Computed properties of SbAsV2O8 (P1)

SbAsV2O8 was modelled from AsTaO4 (Pc) by replacing 50% of the As by Sb in an ordered pattern, then replacing Ta by V.

Structure relaxed by PBEsol in the program VASP. Also run on that structure: the hybrid HSEsol (VASP). Relaxed separately: the machine-learned potential PET-OMat-S and r2SCAN (VASP).

Computing times, on virtual CPUs of a shared Intel Xeon server
Method | k-points | One run
PBEsol (VASP) | 5×5×5 | 4 min on 1 CPU
r2SCAN (VASP) | 5×5×5 | 5.3 min on 2 CPUs
HSEsol (VASP) | 3×3×3 | 2.6 min on 16 CPUs
PET-OMat-S | n/a | under 1 s on 1 CPU
One run is the wall time to compute the 12-atom cell from scratch, at fixed geometry with those k-points, plus any analysis of its bands, orbitals and charges, which differs between methods.

Triclinic, P1 (No. 1), with a = 5.028 Å, b = 5.168 Å, c = 5.431 Å, α = 93.6°, β = 91.9°, γ = 97.4°
O (0.187, 0.856, 0.132), (0.319, 0.775, 0.621), (0.708, 0.723, 0.385), (0.790, 0.629, 0.884), (0.302, 0.357, 0.901), (0.276, 0.262, 0.434), (0.715, 0.224, 0.570), (0.681, 0.111, 0.094)
Sb (0.034, 0.978, 0.796)
As (0.943, 0.565, 0.182)
V (0.465, 0.474, 0.659), (0.525, 0.016, 0.341)

V has 5 O at 1.64 to 2.06 Å; Sb has 4 O at 2.10 to 2.26 Å; As has 3 O at 1.84 to 1.87 Å.

At 0 K, PET-OMat-S finds no imaginary vibration in a supercell of 48 atoms.

Band gap (eV): PBEsol gives 1.24, HSEsol gives 2.17, r2SCAN gives 1.53
Formation energy (eV/atom): PBEsol gives −1.907
Volume per atom (Å³): PBEsol gives 11.63, PET-OMat-S gives 12.53, r2SCAN gives 12.01
Bulk modulus (GPa): PET-OMat-S gives 52

In PBEsol the gap is indirect; the valence edge is mainly O p and V d; the conduction edge is mainly V d.